Relaxed structures: Ba2Y2Bi2S

Films of Ba2Y2Bi2S with (100) faces were cut to different thicknesses. Each has the bulk's composition, and bare surfaces. Indices refer to the conventional cell of the ordered crystal (I4/mmm). The in-plane lattice was held at the bulk's, and all atoms relaxed.

Ba2Y2Bi2S (I4/mmm), relaxed in PBEsol:
{"group": "I4/mmm", "cell": {"a": 5.16, "c": 17.683}, "sites": [["Ba", "4e", 0, 0, 0.1733], ["Bi", "4e", 0, 0, 0.3784], ["S", "2a", 0, 0, 0], ["Y", "4c", 0, 0.5, 0]]}

The (100) surface of Ba2Y2Bi2S (I4/mmm), 5.2 Å film, relaxed in r2SCAN:
14
Lattice="17.9508 0 0 0 5.2221 0 0 0 15.5802" pbc="T T F"
S 8.975 2.611 5.791
Y 8.975 0 6.151
Ba 5.69 2.611 6.277
Ba 12.261 2.611 6.277
Y 0 0 7.031
Bi 2.136 2.611 7.139
Bi 15.815 2.611 7.139
Bi 6.84 0 8.441
Bi 11.111 0 8.441
Y 8.975 2.611 8.549
Ba 3.286 0 9.303
Ba 14.665 0 9.303
Y 0 2.611 9.429
S 0 0 9.789

The (100) surface of Ba2Y2Bi2S (I4/mmm), 5.2 Å film, relaxed in PBEsol:
14
Lattice="17.6833 0 0 0 5.1604 0 0 0 15.5802" pbc="T T F"
S 8.842 2.58 5.807
Y 8.842 0 6.222
Ba 5.635 2.58 6.35
Ba 12.049 2.58 6.35
Y 0 0 7.035
Bi 2.124 2.58 7.126
Bi 15.559 2.58 7.126
Bi 6.718 0 8.454
Bi 10.966 0 8.454
Y 8.842 2.58 8.546
Ba 3.207 0 9.23
Ba 14.476 0 9.23
Y 0 2.58 9.358
S 0 0 9.774

The (100) surface of Ba2Y2Bi2S (I4/mmm), 7.7 Å film, relaxed in r2SCAN:
21
Lattice="17.9508 0 0 0 5.2221 0 0 0 18.1604" pbc="T T F"
S 8.975 2.611 6.277
Ba 5.769 2.611 6.438
Ba 12.182 2.611 6.438
Y 0 0 6.455
Y 8.975 0 6.646
Bi 2.147 2.611 6.622
Bi 15.804 2.611 6.622
S 0 0 9.08
Ba 3.139 0 9.08
Bi 6.822 0 9.08
Bi 11.129 0 9.08
Ba 14.811 0 9.08
Y 0 2.611 9.08
Y 8.975 2.611 9.08
Y 8.975 0 11.514
Bi 2.147 2.611 11.538
Bi 15.804 2.611 11.538
Y 0 0 11.705
Ba 5.769 2.611 11.723
Ba 12.182 2.611 11.723
S 8.975 2.611 11.884

The (100) surface of Ba2Y2Bi2S (I4/mmm), 7.7 Å film, relaxed in PBEsol:
21
Lattice="17.6833 0 0 0 5.1604 0 0 0 18.1604" pbc="T T F"
S 8.842 2.58 6.289
Y 0 0 6.486
Ba 5.703 2.58 6.592
Ba 11.98 2.58 6.592
Y 8.842 0 6.687
Bi 2.117 2.58 6.653
Bi 15.566 2.58 6.653
S 0 0 9.08
Ba 3.079 0 9.08
Bi 6.719 0 9.08
Bi 10.965 0 9.08
Ba 14.604 0 9.08
Y 0 2.58 9.08
Y 8.842 2.58 9.08
Y 8.842 0 11.473
Bi 2.117 2.58 11.507
Bi 15.566 2.58 11.507
Ba 5.703 2.58 11.568
Ba 11.98 2.58 11.568
Y 0 0 11.675
S 8.842 2.58 11.871

The (100) surface of Ba2Y2Bi2S (I4/mmm), 10.3 Å film, relaxed in r2SCAN:
28
Lattice="17.9508 0 0 0 5.2221 0 0 0 20.7406" pbc="T T F"
S 8.975 2.611 6.064
Ba 5.737 2.611 6.317
Ba 12.213 2.611 6.317
Y 8.975 0 6.423
Y 0 0 6.652
Bi 2.139 2.611 6.859
Bi 15.811 2.611 6.859
Bi 6.808 0 8.836
Bi 11.143 0 8.836
Y 8.975 2.611 8.843
S 0 0 9.244
Ba 3.139 0 9.174
Ba 14.812 0 9.174
Y 0 2.611 9.307
Y 8.975 0 11.433
S 8.975 2.611 11.497
Ba 5.837 2.611 11.567
Ba 12.114 2.611 11.567
Y 0 0 11.898
Bi 2.167 2.611 11.904
Bi 15.783 2.611 11.904
Bi 6.836 0 13.882
Bi 11.115 0 13.882
Y 8.975 2.611 14.089
Y 0 2.611 14.317
Ba 3.238 0 14.424
Ba 14.713 0 14.424
S 0 0 14.676

The (100) surface of Ba2Y2Bi2S (I4/mmm), 10.3 Å film, relaxed in PBEsol:
28
Lattice="17.6833 0 0 0 5.1604 0 0 0 20.7406" pbc="T T F"
S 8.842 2.58 6.022
Y 8.842 0 6.465
Ba 5.652 2.58 6.487
Ba 12.031 2.58 6.487
Y 0 0 6.772
Bi 2.112 2.58 6.987
Bi 15.571 2.58 6.987
Bi 6.692 0 8.779
Bi 10.992 0 8.779
Y 8.842 2.58 8.797
S 0 0 9.33
Ba 3.077 0 9.272
Ba 14.606 0 9.272
Y 0 2.58 9.41
Y 8.842 0 11.331
S 8.842 2.58 11.41
Ba 5.764 2.58 11.469
Ba 11.919 2.58 11.469
Y 0 0 11.944
Bi 2.15 2.58 11.961
Bi 15.533 2.58 11.961
Bi 6.729 0 13.754
Bi 10.954 0 13.754
Y 8.842 2.58 13.969
Ba 3.19 0 14.254
Ba 14.494 0 14.254
Y 0 2.58 14.275
S 0 0 14.719

The (100) surface of Ba2Y2Bi2S (I4/mmm), 12.9 Å film, relaxed in r2SCAN:
35
Lattice="17.9508 0 0 0 5.2221 0 0 0 23.3208" pbc="T T F"
S 8.975 2.611 6.23
Y 0 0 6.439
Ba 5.778 2.611 6.424
Ba 12.172 2.611 6.424
Y 8.975 0 6.606
Bi 2.147 2.611 6.665
Bi 15.803 2.611 6.665
S 0 0 9.023
Ba 3.154 0 9.025
Bi 6.806 0 9.008
Bi 11.145 0 9.008
Ba 14.796 0 9.025
Y 8.975 2.611 9.029
Y 0 2.611 9.084
Y 0 0 11.66
Y 8.975 0 11.66
Bi 2.19 2.611 11.66
Ba 5.913 2.611 11.66
S 8.975 2.611 11.66
Ba 12.038 2.611 11.66
Bi 15.761 2.611 11.66
Y 0 2.611 14.236
S 0 0 14.298
Ba 3.154 0 14.295
Bi 6.806 0 14.313
Bi 11.145 0 14.313
Ba 14.796 0 14.295
Y 8.975 2.611 14.292
Y 8.975 0 16.715
Bi 2.147 2.611 16.656
Bi 15.803 2.611 16.656
Y 0 0 16.882
Ba 5.778 2.611 16.897
Ba 12.172 2.611 16.897
S 8.975 2.611 17.091

The (100) surface of Ba2Y2Bi2S (I4/mmm), 12.9 Å film, relaxed in PBEsol:
35
Lattice="17.6833 0 0 0 5.1604 0 0 0 23.3208" pbc="T T F"
S 8.842 2.58 6.262
Y 0 0 6.492
Ba 5.707 2.58 6.636
Ba 11.976 2.58 6.636
Y 8.842 0 6.705
Bi 2.117 2.58 6.731
Bi 15.566 2.58 6.731
S 0 0 9.051
Ba 3.086 0 9.089
Bi 6.697 0 9.053
Bi 10.986 0 9.053
Ba 14.597 0 9.089
Y 0 2.58 9.135
Y 8.842 2.58 9.057
Y 0 0 11.66
Y 8.842 0 11.66
Bi 2.153 2.58 11.66
Ba 5.824 2.58 11.66
S 8.842 2.58 11.66
Ba 11.86 2.58 11.66
Bi 15.53 2.58 11.66
Ba 3.086 0 14.232
Ba 14.597 0 14.232
Y 0 2.58 14.185
S 0 0 14.27
Bi 6.697 0 14.268
Bi 10.986 0 14.268
Y 8.842 2.58 14.264
Y 8.842 0 16.616
Bi 2.117 2.58 16.589
Bi 15.566 2.58 16.589
Ba 5.707 2.58 16.685
Ba 11.976 2.58 16.685
Y 0 0 16.829
S 8.842 2.58 17.059
